Triclinic Ir4Bi3SbP4 from first principles

This crystal was built from IrSbP (P21/c) by replacing 75% of the Sb by Bi in an ordered pattern.

Our DFT code relaxed the cell in r2SCAN, with our DFT code's soft PAW datasets, plane waves to 500 eV, Gaussian smearing of 0.02 eV. A copy was also relaxed with the hybrid HSE06 (our DFT code) and PBEsol (our DFT code).

Computing times, on virtual CPUs of a shared AMD EPYC server
Method | k-points | One run
r2SCAN (our DFT code) | 5×4×5 | 2.9 min on 1 CPU
PBEsol (our DFT code) | 5×4×5 | 2 min on 1 CPU
HSE12 (VASP) | 3×3×3 | not given
HSE06 (our DFT code) | 3×3×3 | 1.8 min on 2 CPUs
One run is the wall time to compute the 12-atom cell from scratch, at fixed geometry with those k-points, plus any analysis of its bands, orbitals and charges, which differs between methods. Semilocal runs correct the energies, forces and stresses of HSE06 (our DFT code) for a coarse k-mesh, and a single run's time leaves them out.

Spin-orbit coupling is left out of the properties listed below, though the crystal holds Bi, Ir and Sb. The formation energy's elemental references include orthorhombic P. The HSE06 k-mesh is coarse, which can put its gap about 0.05 eV off.

data_Ir4Bi3SbP4
_symmetry_space_group_name_H-M 'P1'
_symmetry_Int_Tables_number 1
_cell_length_a 6.281
_cell_length_b 6.356
_cell_length_c 6.372
_cell_angle_alpha 67.43
_cell_angle_beta 89.61
_cell_angle_gamma 89.69
loop_
_atom_site_label
_atom_site_fract_x
_atom_site_fract_y
_atom_site_fract_z
P1 0.3596 0.331 0.8577
P2 0.6397 0.6685 0.1437
P3 0.8649 0.1715 0.1468
P4 0.1408 0.8308 0.8536
Bi1 0.8759 0.6416 0.655
Sb1 0.1224 0.3598 0.344
Bi2 0.3747 0.8585 0.3442
Bi3 0.6245 0.142 0.6565
Ir1 0.4753 0.6991 0.8039
Ir2 0.518 0.3014 0.1998
Ir3 0.9776 0.7957 0.1955
Ir4 0.0265 0.2001 0.7993

Method | Band gap (eV) | Formation energy (eV/atom) | Volume per atom (Å³) | Bulk modulus (GPa)
r2SCAN | 0.36 | −0.482 | 19.58 | n/a
HSE06 | 0.69 | −0.566 | 19.19 | n/a
PBEsol | 0.22 | −0.451 | 19.27 | 150

In r2SCAN the gap is indirect; the valence edge is mainly P p and Bi p.

At 0 K, r2SCAN finds no imaginary vibration at the zone centre. Its r2SCAN energy of mixing from IrSbP and IrBiP in the P21/c structure is +7 meV/atom.